Relaxed structures: In3Au2Sb3P2

In In3Au2Sb3P2, every Au atom was replaced by B or Al. Each began in the structure of In3Au2Sb3P2, and the atoms and the lattice relaxed within its symmetry.

In3Au2Sb3P2 (C2/m), relaxed in PBEsol (VASP):
{"group": "C2/m", "cell": {"a": 13.889, "b": 3.877, "c": 9.844, "beta": 121.09}, "sites": [["Au", "4i", 0.2113, 0, 0.2882], ["In", "2c", 0, 0, 0.5], ["In", "4i", 0.1234, 0.5, 0.9018], ["P", "4i", 0.207, 0, 0.7898], ["Sb", "2a", 0, 0, 0], ["Sb", "4i", 0.1198, 0.5, 0.3906]]}
